Relaxed structures: Pt4Ni5

Films of Pt4Ni5 with (100) faces were cut to different thicknesses. Each has the bulk's composition, and bare surfaces. Indices refer to the conventional cell of the ordered crystal (I4/mmm). On the cubic axes of the simpler crystal in which Ni and Pt aren't told apart, (100) is of the type {110}. The in-plane lattice was held at the bulk's, and all atoms relaxed.

The (100) surface of Pt4Ni5 (I4/mmm), 3.9 Å film, spin-polarized, relaxed in r2SCAN:
9
Lattice="3.7595 0 0 0 7.846 0 0 0 15.8051" pbc="T T F"
Pt 0 0 6.597
Ni 0 2.701 6.772
Ni 0 5.145 6.772
Pt 1.88 1.439 7.903
Ni 1.88 3.923 7.903
Pt 1.88 6.407 7.903
Ni 0 2.701 9.033
Ni 0 5.145 9.033
Pt 0 0 9.209

The (100) surface of Pt4Ni5 (I4/mmm), 3.9 Å film, spin-polarized, relaxed in PBEsol:
9
Lattice="3.7177 0 0 0 7.8079 0 0 0 15.8051" pbc="T T F"
Pt 0 0 6.578
Ni 0 2.682 6.768
Ni 0 5.125 6.768
Pt 1.859 1.408 7.903
Ni 1.859 3.904 7.903
Pt 1.859 6.4 7.903
Ni 0 2.682 9.037
Ni 0 5.125 9.037
Pt 0 0 9.227

The (100) surface of Pt4Ni5 (I4/mmm), 7.8 Å film, spin-polarized, relaxed in r2SCAN:
18
Lattice="3.7595 0 0 0 7.846 0 0 0 19.7067" pbc="T T F"
Pt 0 0 6.596
Ni 0 2.707 6.801
Ni 0 5.139 6.801
Ni 1.88 3.923 7.843
Pt 1.88 1.42 7.856
Pt 1.88 6.426 7.856
Ni 0 2.633 9.161
Ni 0 5.213 9.161
Pt 0 0 9.328
Pt 1.88 3.923 10.379
Ni 1.88 1.29 10.546
Ni 1.88 6.556 10.546
Ni 0 0 11.863
Pt 0 2.503 11.85
Pt 0 5.343 11.85
Ni 1.88 1.216 12.906
Ni 1.88 6.63 12.906
Pt 1.88 3.923 13.111

The (100) surface of Pt4Ni5 (I4/mmm), 7.8 Å film, spin-polarized, relaxed in PBEsol:
18
Lattice="3.7177 0 0 0 7.8079 0 0 0 19.7067" pbc="T T F"
Pt 0 0 6.6
Ni 0 2.704 6.817
Ni 0 5.104 6.817
Pt 1.859 1.411 7.852
Ni 1.859 3.904 7.864
Pt 1.859 6.397 7.852
Ni 0 2.622 9.192
Ni 0 5.186 9.192
Pt 0 0 9.312
Pt 1.859 3.904 10.395
Ni 1.859 1.282 10.515
Ni 1.859 6.526 10.515
Ni 0 0 11.843
Pt 0 2.493 11.854
Pt 0 5.315 11.854
Ni 1.859 1.2 12.889
Ni 1.859 6.608 12.889
Pt 1.859 3.904 13.107

The (100) surface of Pt4Ni5 (I4/mmm), 11.7 Å film, spin-polarized, relaxed in r2SCAN:
27
Lattice="3.7595 0 0 0 7.846 0 0 0 23.6084" pbc="T T F"
Pt 0 0 6.571
Ni 0 2.707 6.787
Ni 0 5.139 6.787
Pt 1.88 1.417 7.848
Ni 1.88 3.923 7.812
Pt 1.88 6.429 7.848
Ni 0 2.644 9.15
Ni 0 5.202 9.15
Pt 0 0 9.318
Pt 1.88 3.923 10.384
Ni 1.88 1.27 10.545
Ni 1.88 6.576 10.545
Ni 0 0 11.804
Pt 0 2.514 11.804
Pt 0 5.331 11.804
Ni 1.88 1.27 13.064
Ni 1.88 6.576 13.064
Pt 1.88 3.923 13.225
Pt 0 0 14.29
Ni 0 2.644 14.459
Ni 0 5.202 14.459
Pt 1.88 1.417 15.761
Ni 1.88 3.923 15.797
Pt 1.88 6.429 15.761
Ni 0 2.707 16.822
Ni 0 5.139 16.822
Pt 0 0 17.037

The (100) surface of Pt4Ni5 (I4/mmm), 11.7 Å film, spin-polarized, relaxed in PBEsol:
27
Lattice="3.7177 0 0 0 7.8079 0 0 0 23.6084" pbc="T T F"
Pt 0 0 6.593
Ni 0 2.703 6.812
Ni 0 5.105 6.812
Ni 1.859 3.904 7.842
Pt 1.859 1.406 7.856
Pt 1.859 6.402 7.856
Ni 0 2.628 9.191
Ni 0 5.18 9.191
Pt 0 0 9.319
Pt 1.859 3.904 10.398
Ni 1.859 1.267 10.543
Ni 1.859 6.541 10.543
Ni 0 0 11.804
Pt 0 2.5 11.804
Pt 0 5.308 11.804
Ni 1.859 1.267 13.066
Ni 1.859 6.541 13.066
Pt 1.859 3.904 13.21
Pt 0 0 14.289
Ni 0 2.628 14.418
Ni 0 5.18 14.418
Pt 1.859 1.406 15.753
Ni 1.859 3.904 15.766
Pt 1.859 6.402 15.753
Ni 0 2.703 16.796
Ni 0 5.105 16.796
Pt 0 0 17.015

The (100) surface of Pt4Ni5 (I4/mmm), 15.6 Å film, spin-polarized, relaxed in r2SCAN:
36
Lattice="3.7595 0 0 0 7.846 0 0 0 27.51" pbc="T T F"
Pt 0 0 6.555
Ni 0 2.705 6.762
Ni 0 5.141 6.762
Pt 1.88 1.418 7.828
Ni 1.88 3.923 7.785
Pt 1.88 6.428 7.828
Ni 0 2.64 9.137
Ni 0 5.206 9.137
Pt 0 0 9.298
Pt 1.88 3.923 10.36
Ni 1.88 1.265 10.534
Ni 1.88 6.581 10.534
Ni 0 0 11.784
Pt 0 2.515 11.794
Pt 0 5.331 11.794
Ni 1.88 1.262 13.06
Ni 1.88 6.584 13.06
Pt 1.88 3.923 13.209
Pt 0 0 14.301
Ni 0 2.661 14.45
Ni 0 5.185 14.45
Pt 1.88 1.408 15.716
Ni 1.88 3.923 15.726
Pt 1.88 6.438 15.716
Ni 0 2.658 16.976
Ni 0 5.188 16.976
Pt 0 0 17.15
Pt 1.88 3.923 18.212
Ni 1.88 1.283 18.373
Ni 1.88 6.563 18.373
Ni 0 0 19.725
Pt 0 2.505 19.682
Pt 0 5.341 19.682
Ni 1.88 1.218 20.748
Ni 1.88 6.628 20.748
Pt 1.88 3.923 20.955

The (100) surface of Pt4Ni5 (I4/mmm), 15.6 Å film, spin-polarized, relaxed in PBEsol:
36
Lattice="3.7177 0 0 0 7.8079 0 0 0 27.51" pbc="T T F"
Pt 0 0 6.592
Ni 0 2.702 6.814
Ni 0 5.106 6.814
Pt 1.859 1.408 7.85
Ni 1.859 3.904 7.832
Pt 1.859 6.4 7.85
Ni 0 2.625 9.197
Ni 0 5.183 9.197
Pt 0 0 9.312
Pt 1.859 3.904 10.396
Ni 1.859 1.268 10.539
Ni 1.859 6.54 10.539
Ni 0 0 11.794
Pt 0 2.502 11.807
Pt 0 5.305 11.807
Ni 1.859 1.266 13.066
Ni 1.859 6.542 13.066
Pt 1.859 3.904 13.214
Pt 0 0 14.296
Ni 0 2.638 14.444
Ni 0 5.17 14.444
Pt 1.859 1.401 15.703
Ni 1.859 3.904 15.716
Pt 1.859 6.406 15.703
Ni 0 2.636 16.971
Ni 0 5.172 16.971
Pt 0 0 17.114
Pt 1.859 3.904 18.198
Ni 1.859 1.279 18.313
Ni 1.859 6.528 18.313
Ni 0 0 19.678
Pt 0 2.496 19.66
Pt 0 5.312 19.66
Ni 1.859 1.202 20.696
Ni 1.859 6.606 20.696
Pt 1.859 3.904 20.918
